Relaxed structures: VTe2

In VTe2, every Te atom was replaced by S or Se. Each began in the structure of VTe2, and the atoms and the lattice relaxed within its symmetry.

VTe2 (R3m), spin-polarized, relaxed in rVV10 (our DFT code):
{"group": "R3m", "cell": {"a": 3.664, "c": 20.511}, "sites": [["Te", "3a", 0, 0, 0.2484], ["Te", "3a", 0, 0, 0.4186], ["V", "3a", 0, 0, 0.9999]]}

VTe2 (R3m), spin-polarized, relaxed in LDA (VASP):
{"group": "R3m", "cell": {"a": 3.519, "c": 19.376}, "sites": [["Te", "3a", 0, 0, 0.5786], ["Te", "3a", 0, 0, 0.7543], ["V", "3a", 0, 0, 0.0002]]}

VTe2 (R3m), spin-polarized, relaxed in BEEF-vdW (VASP):
{"group": "R3m", "cell": {"a": 3.635, "c": 21.517}, "sites": [["Te", "3a", 0, 0, 0.5852], ["Te", "3a", 0, 0, 0.7479], ["V", "3a", 0, 0, 0]]}

VTe2 (R3m), spin-polarized, relaxed in r2SCAN+D3(BJ)-ATM (our DFT code):
{"group": "R3m", "cell": {"a": 3.615, "c": 20.796}, "sites": [["Te", "3a", 0, 0, 0.2505], ["Te", "3a", 0, 0, 0.4165], ["V", "3a", 0, 0, 0]]}

VTe2 (R3m), spin-polarized, relaxed in HSE06+D3(BJ) (our DFT code):
{"group": "R3m", "cell": {"a": 3.514, "c": 19.681}, "sites": [["Te", "3a", 0, 0, 0.579], ["Te", "3a", 0, 0, 0.754], ["V", "3a", 0, 0, 0.0001]]}

VS2 (R3m), spin-polarized, relaxed in LDA (VASP) (doubtful):
{"group": "R3m", "cell": {"a": 3.096, "c": 16.878}, "sites": [["S", "3a", 0, 0, 0.2468], ["S", "3a", 0, 0, 0.4202], ["V", "3a", 0, 0, 0.9998]]}

VS2 (R3m), spin-polarized, relaxed in r2SCAN+D3(BJ)-ATM (our DFT code):
{"group": "R3m", "cell": {"a": 3.174, "c": 18.164}, "sites": [["S", "3a", 0, 0, 0.2521], ["S", "3a", 0, 0, 0.4148], ["V", "3a", 0, 0, 0]]}

VSe2 (R3m), spin-polarized, relaxed in LDA (VASP) (doubtful):
{"group": "R3m", "cell": {"a": 3.249, "c": 17.957}, "sites": [["Se", "3a", 0, 0, 0.2462], ["Se", "3a", 0, 0, 0.4208], ["V", "3a", 0, 0, 0.9999]]}

VSe2 (R3m), spin-polarized, relaxed in BEEF-vdW (VASP):
{"group": "R3m", "cell": {"a": 3.365, "c": 20.51}, "sites": [["Se", "3a", 0, 0, 0.2554], ["Se", "3a", 0, 0, 0.4115], ["V", "3a", 0, 0, 0]]}

VSe2 (R3m), spin-polarized, relaxed in r2SCAN+D3(BJ)-ATM (our DFT code):
{"group": "R3m", "cell": {"a": 3.335, "c": 19.204}, "sites": [["Se", "3a", 0, 0, 0.5843], ["Se", "3a", 0, 0, 0.7488], ["V", "3a", 0, 0, 0]]}

VSe2 (R3m), spin-polarized, relaxed in HSE06+D3(BJ) (our DFT code):
{"group": "R3m", "cell": {"a": 3.262, "c": 18.26}, "sites": [["Se", "3a", 0, 0, 0.5803], ["Se", "3a", 0, 0, 0.7527], ["V", "3a", 0, 0, 0.0001]]}
